Relaxed structures: NbMnC

A uniaxial stress strained NbMnC along [001]. Positive strain is tensile. Indices refer to the conventional cell of the ordered crystal (Pnc2). The atoms and the rest of the lattice relaxed, so that the only stress is the imposed one.

NbMnC (Pnc2), +1.2% uniaxial strain along [001], spin-polarized, relaxed in PBEsol:
{"group": "Pnc2", "cell": {"a": 5.083, "b": 4.602, "c": 5.99}, "sites": [["C", "2a", 0, 0, 0.3782], ["C", "2b", 0.5, 0, 0.6319], ["Mn", "4c", 0.3324, 0.243, 0.8819], ["Nb", "4c", 0.182, 0.7324, 0.6131]]}

NbMnC (Pnc2), +2.4% uniaxial strain along [001], spin-polarized, relaxed in PBEsol:
{"group": "Pnc2", "cell": {"a": 5.065, "b": 4.593, "c": 6.061}, "sites": [["C", "2a", 0, 0, 0.3775], ["C", "2b", 0.5, 0, 0.6325], ["Mn", "4c", 0.3327, 0.2426, 0.8822], ["Nb", "4c", 0.1811, 0.7326, 0.6128]]}

NbMnC (Pnc2), +3.6% uniaxial strain along [001], spin-polarized, relaxed in PBEsol:
{"group": "Pnc2", "cell": {"a": 5.047, "b": 4.584, "c": 6.132}, "sites": [["C", "2a", 0, 0, 0.3768], ["C", "2b", 0.5, 0, 0.6331], ["Mn", "4c", 0.3331, 0.2422, 0.8825], ["Nb", "4c", 0.1801, 0.7328, 0.6125]]}

NbMnC (Pnc2), +3.6% uniaxial strain along [001], other dimensions held, spin-polarized, relaxed in PBEsol:
{"group": "Pnc2", "cell": {"a": 5.1, "b": 4.612, "c": 6.132}, "sites": [["C", "2a", 0, 0, 0.3763], ["C", "2b", 0.5, 0, 0.6327], ["Mn", "4c", 0.3333, 0.242, 0.8826], ["Nb", "4c", 0.1799, 0.7348, 0.6129]]}
